Relaxed structures: ZnPS3

Sheets with different numbers of (001) layers were taken from layered ZnPS3, stacked as in the bulk. Indices refer to the conventional cell of the ordered crystal (C2/m). Each sheet stands free in vacuum, and its atoms and in-plane lattice relaxed.

A sheet of ZnPS3 (C2/m), 1 layer, relaxed in PBE+D3(BJ) (GPAW):
10
Lattice="5.9335 0 0 -2.9668 5.1386 0 0 0 16.2225" pbc="T T F"
S 3.955 0 6.498
S 0.989 1.713 6.498
S -1.978 3.426 6.498
P 0 0 7.009
Zn 2.967 1.713 8.111
Zn 0 3.426 8.111
P 0 0 9.213
S 1.978 0 9.724
S -0.989 1.713 9.724
S 1.978 3.426 9.724

A sheet of ZnPS3 (C2/m), 2 layers, relaxed in PBE+D3(BJ) (GPAW):
20
Lattice="5.9281 0.0002 0 -2.9639 5.134 0 0 0 22.5748" pbc="T T F"
S 3.955 0.006 6.474
S 0.992 1.719 6.477
S -1.972 3.428 6.474
P 0.004 0.006 6.987
Zn 2.97 1.712 8.088
Zn -0.003 3.428 8.088
P 0.004 0.007 9.192
S 1.982 0.004 9.7
S -0.987 1.718 9.7
S 1.977 3.425 9.691
S 0.007 0.012 12.884
S 2.972 1.719 12.874
S 0.003 3.433 12.874
P 1.98 3.43 13.383
Zn 1.987 0.009 14.487
Zn -0.985 1.726 14.487
P 1.981 3.431 15.587
S 3.957 0.009 16.101
S 0.992 1.718 16.098
S -1.97 3.431 16.101

A sheet of ZnPS3 (C2/m), 3 layers, relaxed in PBE+D3(BJ) (GPAW):
30
Lattice="5.9262 0.0001 0 -2.963 5.1323 0 0 0 28.927" pbc="T T F"
S 3.954 0.007 6.454
S 0.993 1.72 6.456
S -1.971 3.428 6.454
P 0.004 0.007 6.967
Zn 2.97 1.712 8.068
Zn -0.002 3.428 8.068
P 0.005 0.009 9.172
S 1.982 0.005 9.68
S -0.986 1.719 9.68
S 1.977 3.425 9.67
S 0.01 0.018 12.863
S 2.973 1.724 12.851
S 0.006 3.437 12.851
P 1.983 3.434 13.361
Zn 1.992 0.01 14.464
Zn -0.988 1.73 14.464
P 1.985 3.437 15.566
S 3.957 0.015 16.076
S 0.994 1.721 16.064
S -1.965 3.435 16.076
S 1.991 0.02 19.247
S -0.978 1.734 19.247
S 1.99 3.447 19.257
P 0.999 1.731 19.755
Zn 3.961 0.027 20.86
Zn -1.957 3.444 20.86
P 1 1.732 21.96
S 0.011 0.02 22.471
S 2.976 1.732 22.473
S 0.012 3.444 22.473
